Relaxed structures: CaMgSbI

Sheets with different numbers of (0001) layers were taken from layered CaMgSbI, stacked as in the bulk. Indices refer to the conventional cell of the ordered crystal (R-3m). Each sheet stands free in vacuum, and its atoms and in-plane lattice relaxed.

CaMgSbI (R-3m), relaxed in rVV10 (our DFT code):
{"group": "R-3m", "cell": {"a": 4.642, "c": 43.107}, "sites": [["Ca", "6c", 0, 0, 0.0891], ["I", "6c", 0, 0, 0.2047], ["Mg", "6c", 0, 0, 0.3105], ["Sb", "6c", 0, 0, 0.3788]]}

CaMgSbI (R-3m), relaxed in r2SCAN+D3(BJ) (our DFT code):
{"group": "R-3m", "cell": {"a": 4.595, "c": 43.253}, "sites": [["Ca", "6c", 0, 0, 0.0877], ["I", "6c", 0, 0, 0.2064], ["Mg", "6c", 0, 0, 0.3107], ["Sb", "6c", 0, 0, 0.3778]]}

CaMgSbI (R-3m), relaxed in r2SCAN+D3(BJ)-ATM+SOC (our DFT code):
{"group": "R-3m", "cell": {"a": 4.601, "c": 43.394}, "sites": [["Ca", "6c", 0, 0, 0.0875], ["I", "6c", 0, 0, 0.2067], ["Mg", "6c", 0, 0, 0.3108], ["Sb", "6c", 0, 0, 0.3776]]}

A sheet of CaMgSbI (R-3m), 1 layer, relaxed in HSE06+D3 (VASP):
8
Lattice="4.6027 0 0 -2.3013 3.986 0 0 0 24.09" pbc="T T F"
I 0 2.657 6.532
Ca 0 0 8.239
Sb 2.301 1.329 10.125
Mg 0 2.657 11.071
Mg 2.301 1.329 13.019
Sb 0 2.657 13.965
Ca 0 0 15.851
I 2.301 1.329 17.558

A sheet of CaMgSbI (R-3m), 1 layer, relaxed in rVV10 (our DFT code):
8
Lattice="4.6361 0 0 -2.3181 4.015 0 0 0 24.09" pbc="T T F"
I 0 2.677 6.483
Ca 0 0 8.195
Sb 2.318 1.338 10.084
Mg 0 2.677 11.063
Mg 2.318 1.338 13.027
Sb 0 2.677 14.006
Ca 0 0 15.895
I 2.318 1.338 17.607

A sheet of CaMgSbI (R-3m), 1 layer, relaxed in r2SCAN+D3(BJ) (our DFT code):
8
Lattice="4.5945 0 0 -2.2973 3.979 0 0 0 24.09" pbc="T T F"
I 0 2.653 6.538
Ca 0 0 8.245
Sb 2.297 1.326 10.123
Mg 0 2.653 11.069
Mg 2.297 1.326 13.021
Sb 0 2.653 13.967
Ca 0 0 15.845
I 2.297 1.326 17.552

A sheet of CaMgSbI (R-3m), 1 layer, relaxed in r2SCAN+D3(BJ)-ATM+SOC (our DFT code):
8
Lattice="4.5989 0 0 -2.2995 3.9828 0 0 0 24.09" pbc="T T F"
I 0 2.655 6.537
Ca 0 0 8.244
Sb 2.299 1.328 10.122
Mg 0 2.655 11.067
Mg 2.299 1.328 13.023
Sb 0 2.655 13.968
Ca 0 0 15.846
I 2.299 1.328 17.553

A sheet of CaMgSbI (R-3m), 2 layers, relaxed in HSE06+D3 (VASP):
16
Lattice="4.6063 0 0 -2.3032 3.9892 0 0 0 38.4583" pbc="T T F"
I 0 2.659 6.474
Ca 0 0 8.177
Sb 2.303 1.33 10.062
Mg 0 2.659 11.005
Mg 2.303 1.33 12.952
Sb 0 2.659 13.895
Ca 0 0 15.77
I 2.303 1.33 17.457
I 0 0 21.002
Ca 2.303 1.33 22.688
Sb 0 2.659 24.564
Mg 0 0 25.506
Mg 0 2.659 27.453
Sb 0 0 28.397
Ca 2.303 1.33 30.281
I 0 2.659 31.984

A sheet of CaMgSbI (R-3m), 2 layers, relaxed in rVV10 (our DFT code):
16
Lattice="4.6406 0 0 -2.3203 4.0189 0 0 0 38.4583" pbc="T T F"
I 0 2.679 6.515
Ca 0 0 8.223
Sb 2.32 1.34 10.109
Mg 0 2.679 11.086
Mg 2.32 1.34 13.049
Sb 0 2.679 14.025
Ca 0 0 15.903
I 2.32 1.34 17.6
I 0 0 20.859
Ca 2.32 1.34 22.555
Sb 0 2.679 24.433
Mg 0 0 25.409
Mg 0 2.679 27.373
Sb 0 0 28.35
Ca 2.32 1.34 30.235
I 0 2.679 31.944

A sheet of CaMgSbI (R-3m), 2 layers, relaxed in r2SCAN+D3(BJ) (our DFT code):
16
Lattice="4.5949 0 0 -2.2974 3.9793 0 0 0 38.4583" pbc="T T F"
I 0 2.653 6.511
Ca 0 0 8.218
Sb 2.297 1.326 10.095
Mg 0 2.653 11.041
Mg 2.297 1.326 12.993
Sb 0 2.653 13.939
Ca 0 0 15.812
I 2.297 1.326 17.51
I 0 0 20.949
Ca 2.297 1.326 22.646
Sb 0 2.653 24.519
Mg 0 0 25.465
Mg 0 2.653 27.418
Sb 0 0 28.363
Ca 2.297 1.326 30.241
I 0 2.653 31.947

A sheet of CaMgSbI (R-3m), 2 layers, relaxed in r2SCAN+D3(BJ)-ATM+SOC (our DFT code):
16
Lattice="4.5996 0 0 -2.2998 3.9834 0 0 0 38.4583" pbc="T T F"
I 0 2.656 6.484
Ca 0 0 8.191
Sb 2.3 1.328 10.069
Mg 0 2.656 11.013
Mg 2.3 1.328 12.97
Sb 0 2.656 13.914
Ca 0 0 15.789
I 2.3 1.328 17.49
I 0 0 20.968
Ca 2.3 1.328 22.669
Sb 0 2.656 24.545
Mg 0 0 25.489
Mg 0 2.656 27.446
Sb 0 0 28.39
Ca 2.3 1.328 30.267
I 0 2.656 31.975
